Computed properties of Rh4Ni2AlIn5 (I4/mmm)

Rh4Ni2AlIn5 was derived from Co2NiAl3 (P4/mmm) by replacing 83.3% of the Al by In in an ordered pattern, then replacing Co by Rh.

The DFT code relaxed the cell in r2SCAN, with the DFT code's soft PAW datasets, plane waves to 500 eV, Gaussian smearing of 0.1 eV. A copy was also relaxed with PBEsol and the machine-learned potential MACE-MPA-0.

Computing times, on virtual CPUs of a shared AMD EPYC server
Method | k-points | One run
r2SCAN | 7×7×7 | 89 s on 1 CPU
PBEsol | 7×7×7 | 58 s on 1 CPU
r2SCAN (second run) | 7×7×7 | 48 s on 1 CPU
MACE-MPA-0 | n/a | under 1 s on 1 CPU
One run is the wall time to compute the 12-atom cell from scratch, at fixed geometry with those k-points, plus any analysis of its bands, orbitals and charges, which differs between methods.

The properties listed below are for a state with no moment on Ni. The density of states is a broadened average over interpolated bands, and can be 20% or more from the value at the Fermi level itself.

The crystal is tetragonal, I4/mmm (No. 139), with a = 4.380 Å, c = 19.408 Å. Its sites are In 2b (0, 0, 1/2), 4e (0, 0, 0.3307), 4e (0, 0, 0.1682); Al 2a (0, 0, 0); Rh 8g (0, 1/2, 0.0798); Ni 4d (0, 1/2, 1/4).

Property | Method and value
Formation energy (eV/atom) | r2SCAN gives −0.450, PBEsol gives −0.405, MACE-MPA-0 gives −0.397
Volume per atom (Å³) | r2SCAN gives 15.51, PBEsol gives 15.32, MACE-MPA-0 gives 16.00
Bulk modulus (GPa) | PBEsol gives 166, MACE-MPA-0 gives 139
Density of states within 0.4 eV of E_F (states/eV per atom) | r2SCAN gives 0.42, PBEsol gives 0.44
Shear modulus (GPa) | PBEsol gives 60, MACE-MPA-0 gives 45
Debye temperature from elasticity (K) | PBEsol gives 326, MACE-MPA-0 gives 287
Highest phonon at Γ (cm⁻¹) | r2SCAN gives 256, PBEsol gives 260, MACE-MPA-0 gives 230

It has no band gap in r2SCAN, and the states at the Fermi level are mainly Rh d, Ni d and In p.

At 0 K, r2SCAN finds no imaginary vibration at the zone centre.